Relaxed structures: K3NbO8

One point defect at a time was put into K3NbO8: O vacancy (3-fold site); O vacancy (5-fold site); K vacancy (12-fold site). The perfect cell has 24 atoms. Its lattice was held, and the atoms relaxed.

K3NbO8 (I-42m), relaxed in r2SCAN+D3(BJ):
{"group": "I-42m", "cell": {"a": 6.778, "c": 7.673}, "sites": [["K", "2b", 0, 0, 0.5], ["K", "4d", 0, 0.5, 0.25], ["Nb", "2a", 0, 0, 0], ["O", "8i", 0.1408, 0.1408, 0.8074], ["O", "8i", 0.2137, 0.2137, 0.9779]]}

A neutral O vacancy (3-fold site) in K3NbO8 (I-42m), 24-atom cell, relaxed in r2SCAN:
23
Lattice="-6.8093 0 0 0 -6.8093 0 0 0 7.7639" pbc="T T T"
Nb -6.768 -0.041 0.039
K -3.395 -3.414 0.059
O -5.321 -1.488 0.13
O -1.409 -5.4 0.278
O -5.772 -1.037 1.472
O -0.881 -5.928 1.563
K -3.375 -6.721 1.914
K -0.089 -3.434 1.914
O -4.418 -4.294 2.412
O -2.516 -2.392 2.412
O -4.796 -4.946 3.686
O -1.864 -2.014 3.686
Nb -3.451 -3.358 3.89
K -6.733 -0.077 3.948
O -1.964 -4.845 4.284
O -4.612 -2.198 4.635
O -2.583 -4.226 5.499
K -3.365 -6.79 5.797
K -0.019 -3.444 5.797
O -5.836 -5.868 6.328
O -0.941 -0.973 6.328
O -5.331 -5.391 7.639
O -1.419 -1.478 7.639

A neutral O vacancy (3-fold site) in K3NbO8 (I-42m), 24-atom cell, relaxed in PBEsol:
23
Lattice="-6.7887 0 0 0 -6.7887 0 0 0 7.7749" pbc="T T T"
K -3.386 -3.403 0.049
Nb -6.755 -0.033 0.049
O -5.31 -1.479 0.16
O -1.412 -5.376 0.286
O -5.766 -1.023 1.49
O -0.893 -5.896 1.569
K -3.38 -6.699 1.861
K -0.09 -3.409 1.861
O -4.413 -4.282 2.426
O -2.506 -2.375 2.426
O -4.756 -4.953 3.693
O -1.836 -2.033 3.693
Nb -3.425 -3.363 3.901
K -6.733 -0.056 3.958
O -1.948 -4.84 4.308
O -4.577 -2.212 4.677
O -2.561 -4.228 5.516
K -3.36 -6.775 5.761
K -0.014 -3.429 5.761
O -5.815 -5.842 6.351
O -0.947 -0.973 6.351
O -5.32 -5.368 7.659
O -1.42 -1.469 7.659

A neutral O vacancy (3-fold site) in K3NbO8 (I-42m), 24-atom cell, relaxed in r2SCAN+D3(BJ):
23
Lattice="-6.7776 0 0 0 -6.7776 0 0 0 7.6728" pbc="T T T"
K -3.384 -3.394 0.049
Nb -6.735 -0.043 0.038
O -5.29 -1.488 0.131
O -1.407 -5.371 0.269
O -5.74 -1.038 1.472
O -0.881 -5.896 1.555
K -3.36 -6.679 1.905
K -0.099 -3.418 1.905
O -4.409 -4.268 2.37
O -2.509 -2.368 2.37
O -4.787 -4.92 3.643
O -1.857 -1.991 3.643
Nb -3.439 -3.339 3.846
K -6.692 -0.085 3.898
O -1.949 -4.828 4.213
O -4.596 -2.182 4.602
O -2.558 -4.22 5.436
K -3.344 -6.765 5.74
K -0.012 -3.433 5.74
O -5.8 -5.843 6.237
O -0.935 -0.977 6.237
O -5.299 -5.361 7.546
O -1.417 -1.479 7.546

A neutral O vacancy (5-fold site) in K3NbO8 (I-42m), 24-atom cell, relaxed in r2SCAN:
23
Lattice="-6.8093 0 0 0 -6.8093 0 0 0 7.7639" pbc="T T T"
K -3.459 -3.35 0.01
O -1.42 -5.39 0.347
O -5.581 -1.228 0.694
O -0.8 -6.009 1.561
K -3.364 -6.795 1.859
K -0.014 -3.445 1.859
O -4.354 -4.37 2.389
O -2.439 -2.455 2.389
O -4.861 -4.845 3.7
O -1.964 -1.948 3.7
Nb -3.424 -3.386 3.864
O -4.871 -1.938 3.95
K -6.797 -0.012 3.885
O -1.974 -4.835 4.106
O -4.422 -2.387 5.293
O -2.503 -4.306 5.39
K -3.296 -6.8 5.741
K -0.009 -3.513 5.741
O -5.777 -5.939 6.237
O -0.87 -1.032 6.237
O -5.398 -5.289 7.512
O -1.521 -1.412 7.512
Nb -6.742 -0.067 7.715

A neutral O vacancy (5-fold site) in K3NbO8 (I-42m), 24-atom cell, relaxed in PBEsol:
23
Lattice="-6.7887 0 0 0 -6.7887 0 0 0 7.7749" pbc="T T T"
K -3.433 -3.355 0.019
O -1.417 -5.371 0.375
O -5.57 -1.219 0.703
O -0.798 -5.99 1.577
K -6.787 -3.438 1.828
K -3.35 -0.001 1.828
O -4.334 -4.375 2.403
O -2.414 -2.454 2.403
O -4.844 -4.834 3.711
O -1.955 -1.945 3.711
Nb -3.409 -3.379 3.875
K -6.78 -0.009 3.891
O -4.855 -1.934 3.954
O -1.966 -4.823 4.137
O -4.414 -2.375 5.295
O -2.496 -4.293 5.411
K -3.292 -6.782 5.712
K -0.006 -3.496 5.712
O -5.758 -5.913 6.253
O -0.876 -1.03 6.253
O -5.401 -5.256 7.522
O -1.533 -1.388 7.522
Nb -6.731 -0.058 7.728

A neutral O vacancy (5-fold site) in K3NbO8 (I-42m), 24-atom cell, relaxed in r2SCAN+D3(BJ):
23
Lattice="-6.7776 0 0 0 -6.7776 0 0 0 7.6728" pbc="T T T"
K -3.454 -3.324 0.006
O -1.418 -5.36 0.322
O -5.548 -1.23 0.706
O -0.809 -5.969 1.544
K -3.355 -6.756 1.849
K -0.021 -3.423 1.849
O -4.343 -4.347 2.344
O -2.431 -2.435 2.344
O -4.846 -4.827 3.653
O -1.951 -1.932 3.653
Nb -3.41 -3.367 3.818
K -6.762 -0.016 3.83
O -4.855 -1.922 3.907
O -1.961 -4.817 4.052
O -4.407 -2.371 5.249
O -2.488 -4.29 5.337
K -3.27 -6.768 5.687
K -0.01 -3.507 5.687
O -5.737 -5.918 6.151
O -0.86 -1.04 6.151
O -5.358 -5.268 7.424
O -1.51 -1.419 7.424
Nb -6.706 -0.072 7.626

A neutral K vacancy (12-fold site) in K3NbO8 (I-42m), 24-atom cell, spin-polarized, relaxed in r2SCAN:
{"group": "P-4", "cell": {"a": 6.809, "c": 7.764}, "sites": [["K", "1a", 0, 0, 0], ["K", "1b", 0, 0, 0.5], ["K", "1d", 0.5, 0.5, 0.5], ["K", "2g", 0, 0.5, 0.7635], ["Nb", "2g", 0, 0.5, 0.2591], ["O", "4h", 0.1382, 0.3594, 0.4491], ["O", "4h", 0.142, 0.6446, 0.0705], ["O", "4h", 0.2049, 0.7212, 0.2346], ["O", "4h", 0.212, 0.2886, 0.2809]]}

A neutral K vacancy (12-fold site) in K3NbO8 (I-42m), 24-atom cell, spin-polarized, relaxed in PBEsol:
{"group": "P-4", "cell": {"a": 6.789, "c": 7.775}, "sites": [["K", "1a", 0, 0, 0], ["K", "1b", 0, 0, 0.5], ["K", "1d", 0.5, 0.5, 0.5], ["K", "2g", 0, 0.5, 0.7658], ["Nb", "2g", 0, 0.5, 0.2589], ["O", "4h", 0.1397, 0.3587, 0.4486], ["O", "4h", 0.1411, 0.6458, 0.0716], ["O", "4h", 0.2036, 0.7225, 0.2357], ["O", "4h", 0.2143, 0.2901, 0.2818]]}

A neutral K vacancy (12-fold site) in K3NbO8 (I-42m), 24-atom cell, spin-polarized, relaxed in r2SCAN+D3(BJ):
{"group": "P-4", "cell": {"a": 6.778, "c": 7.673}, "sites": [["K", "1a", 0, 0, 0], ["K", "1b", 0, 0, 0.5], ["K", "1d", 0.5, 0.5, 0.5], ["K", "2g", 0, 0.5, 0.7625], ["Nb", "2g", 0, 0.5, 0.2576], ["O", "4h", 0.1383, 0.3585, 0.4497], ["O", "4h", 0.1444, 0.6441, 0.0673], ["O", "4h", 0.2073, 0.7205, 0.2336], ["O", "4h", 0.2116, 0.2864, 0.2798]]}
